Monoclinic InAsSb2Se2Te4 from first principles

This crystal was modelled from InSbSeTe2 (R3m; itself made from Sb2Te3 by substitution) by replacing 50% of the In by Ga in an ordered pattern, then replacing Ga by As.

The geometry is from r2SCAN+D3(BJ) (our DFT code, 500 eV cutoff) under symmetry constraints. Values from rVV10 (our DFT code) and BEEF-vdW (VASP) follow a separate relaxation.

Computing times, on virtual CPUs of a shared AMD EPYC server
Method | k-points | One run
r2SCAN+D3(BJ) (our DFT code) | 8×5×3 | 4.1 min on 1 CPU
rVV10 (our DFT code) | 8×5×3 | 2.3 min on 1 CPU
BEEF-vdW (VASP) | 8×5×3 | not given
SCAN (VASP) | 8×5×3 | not given
HSE06+D3(BJ) (VASP) | 8×6×4 | not given
One run is the wall time to compute the 10-atom cell from scratch, at fixed geometry with those k-points, plus any analysis of its bands, orbitals and charges, which differs between methods. HSE06+D3(BJ) (VASP) takes its exact exchange from every second k-point along each axis.

BEEF-vdW is a GGA with nonlocal correlation for dispersion forces, fitted with surface chemistry in mind.

The crystal is monoclinic (Pm). Its primitive cell in JSON:
{"lattice_angstrom": [[-2.0629, -3.5731, 0.0], [-6.1549, 3.5536, -0.0228], [2.0244, -1.1688, -9.877]], "species": ["Se", "Se", "As", "In", "Sb", "Sb", "Te", "Te", "Te", "Te"], "fractional": [[0.0, 0.7907, 0.3382], [0.5, 0.2675, 0.3407], [0.5, 0.8981, 0.1972], [0.0, 0.4077, 0.216], [0.5, 0.1019, 0.8058], [0.0, 0.6038, 0.8075], [0.0, 0.2103, 0.6298], [0.5, 0.7106, 0.6285], [0.0, 0.0035, 0.0183], [0.5, 0.5059, 0.0179]]}

At 0 K, r2SCAN+D3(BJ) finds it unstable, with imaginary vibration at the zone centre (down to 59i cm⁻¹).

Property | Method and value
Formation energy (eV/atom) | r2SCAN+D3(BJ) gives −0.189, rVV10 gives −0.145, BEEF-vdW gives −0.144
Volume per atom (Å³) | r2SCAN+D3(BJ) gives 28.98, rVV10 gives 30.34, BEEF-vdW gives 31.19
Highest TO phonon at Γ (cm⁻¹) | r2SCAN+D3(BJ) gives 193, rVV10 gives 171

It has no band gap in r2SCAN+D3(BJ).